Relaxed structures: La2ScPd4Si3

In La2ScPd4Si3, one Si atom in 9 (5-fold site) was replaced by Ga or As. All runs used one cell of 30 atoms, in which the atoms and the lattice relaxed.

La2ScPd4Si3 (C222), relaxed in r2SCAN:
{"group": "C222", "cell": {"a": 6.055, "b": 6.106, "c": 10.436}, "sites": [["La", "4k", 0.25, 0.25, 0.264], ["Pd", "2c", 0, 0.5, 0.5], ["Pd", "2d", 0, 0, 0.5], ["Pd", "4k", 0.25, 0.25, 0.8553], ["Sc", "2a", 0, 0, 0], ["Si", "2b", 0, 0.5, 0], ["Si", "4k", 0.25, 0.25, 0.6211]]}

La2ScPd4Si3 (C222), relaxed in PBEsol:
{"group": "C222", "cell": {"a": 6.006, "b": 6.045, "c": 10.333}, "sites": [["La", "4k", 0.25, 0.25, 0.2626], ["Pd", "2c", 0, 0.5, 0.5], ["Pd", "2d", 0, 0, 0.5], ["Pd", "4k", 0.25, 0.25, 0.856], ["Sc", "2a", 0, 0, 0], ["Si", "2b", 0, 0.5, 0], ["Si", "4k", 0.25, 0.25, 0.6219]]}

Ga substituting for Si (5-fold site) in La2ScPd4Si3 (C222), 1 in 9, relaxed in r2SCAN:
30
Lattice="4.3206 -4.306 0 4.2993 8.5906 0 0 0 10.4629" pbc="T T T"
Si 2.168 -2.156 0.011
Si 2.153 2.146 0.005
Si 6.459 2.142 0.011
Sc 4.31 4.294 0.016
Sc 8.616 4.282 0.016
Pd 2.159 -0.005 1.512
Pd 6.468 -0.009 1.512
Pd 6.463 4.288 1.529
La 4.324 -2.142 2.746
La 4.303 2.128 2.746
La 4.303 6.441 2.777
Si 2.163 0.007 3.959
Si 6.464 -0.021 3.959
Si 6.463 4.288 3.979
Pd 4.333 -4.23 5.183
Pd 2.243 -2.138 5.198
Pd 4.313 -0.007 5.244
Pd 2.153 2.146 5.236
Pd 6.384 2.124 5.198
Pd 4.294 4.215 5.183
Si 4.343 -2.149 6.515
Si 4.284 2.135 6.515
Ga 4.303 6.441 6.454
La 2.165 -0.006 7.717
La 6.462 -0.009 7.717
La 6.463 4.288 7.703
Pd 4.315 -2.164 8.957
Pd 4.312 2.149 8.957
Pd 4.303 6.441 9.004
Sc 4.313 -0.007 10.461

Ga substituting for Si (5-fold site) in La2ScPd4Si3 (C222), 1 in 9, relaxed in PBEsol:
30
Lattice="4.2701 -4.2558 0 4.2718 8.5133 0 0 0 10.3728" pbc="T T T"
Si 2.143 -2.13 0.011
Si 2.136 2.128 0.003
Si 6.399 2.131 0.011
Sc 4.275 4.256 0.016
Sc 8.538 4.259 0.016
Pd 2.138 0 1.491
Pd 6.403 0.001 1.491
Pd 6.407 4.257 1.51
La 4.276 -2.116 2.709
La 4.265 2.117 2.709
La 4.272 6.385 2.738
Si 2.144 0.01 3.912
Si 6.397 -0.009 3.912
Si 6.407 4.257 3.933
Pd 4.284 -4.186 5.138
Pd 4.257 4.187 5.138
Pd 2.209 -2.114 5.153
Pd 4.271 0.001 5.197
Pd 2.136 2.128 5.189
Pd 6.332 2.115 5.153
Ga 4.272 6.385 6.424
Si 4.293 -2.121 6.466
Si 4.248 2.122 6.466
La 2.143 0 7.664
La 6.398 0.001 7.664
La 6.407 4.257 7.652
Pd 4.267 -2.133 8.884
Pd 4.274 2.134 8.884
Pd 4.272 6.385 8.938
Sc 4.271 0.001 10.371

As substituting for Si (5-fold site) in La2ScPd4Si3 (C222), 1 in 9, relaxed in r2SCAN:
30
Lattice="4.2958 -4.3245 0 4.2721 8.6252 0 0 0 10.4938" pbc="T T T"
Sc 4.289 -4.264 0.023
Si 2.159 -2.152 0.014
Si 6.417 2.136 0.014
Sc 4.287 4.248 0.023
Pd 2.153 0.018 1.516
Pd 2.127 4.29 1.516
Pd 6.424 4.305 1.535
La 4.276 6.467 2.747
La 4.277 -2.16 2.785
La 4.299 2.144 2.785
Si 2.152 0.001 3.963
Si 6.424 -0.017 3.963
Si 6.424 4.305 3.97
Pd 4.298 -4.237 5.179
Pd 2.208 -2.154 5.208
Pd 6.368 2.139 5.208
Pd 4.278 4.221 5.179
Pd 4.288 -0.008 5.258
Pd 2.14 2.154 5.251
Si 4.295 -2.151 6.516
Si 4.28 2.135 6.516
As 4.276 6.467 6.676
La 2.114 -0.011 7.707
La 2.166 4.319 7.707
La 6.424 4.305 7.665
Pd 4.277 -2.165 8.945
Pd 4.298 2.149 8.945
Pd 4.276 6.467 9.171
Sc 4.288 -0.008 10.473
Si 2.14 2.154 10.456

As substituting for Si (5-fold site) in La2ScPd4Si3 (C222), 1 in 9, relaxed in PBEsol:
30
Lattice="4.2485 -4.2757 0 4.2302 8.5332 0 0 0 10.4094" pbc="T T T"
Sc 4.247 -4.222 0.021
Si 2.135 -2.129 0.014
Si 6.35 2.117 0.014
Sc 4.238 4.21 0.021
Pd 2.131 0.017 1.501
Pd 2.105 4.246 1.501
Pd 6.358 4.261 1.511
La 4.234 -2.136 2.748
La 4.25 2.124 2.748
La 4.233 6.398 2.706
Si 2.127 -0.001 3.924
Si 6.357 -0.011 3.924
Si 6.358 4.261 3.923
Pd 4.247 -4.218 5.154
Pd 2.161 -2.137 5.17
Pd 4.242 -0.006 5.215
Pd 2.118 2.132 5.207
Pd 6.323 2.125 5.17
Pd 4.238 4.205 5.154
Si 4.243 -2.131 6.471
Si 4.241 2.119 6.471
As 4.233 6.398 6.609
La 6.358 4.261 7.634
La 2.098 -0.002 7.66
La 2.139 4.266 7.66
Pd 4.231 -2.139 8.88
Pd 4.253 2.126 8.88
Pd 4.233 6.398 9.076
Sc 4.242 -0.006 10.39
Si 2.118 2.132 10.376
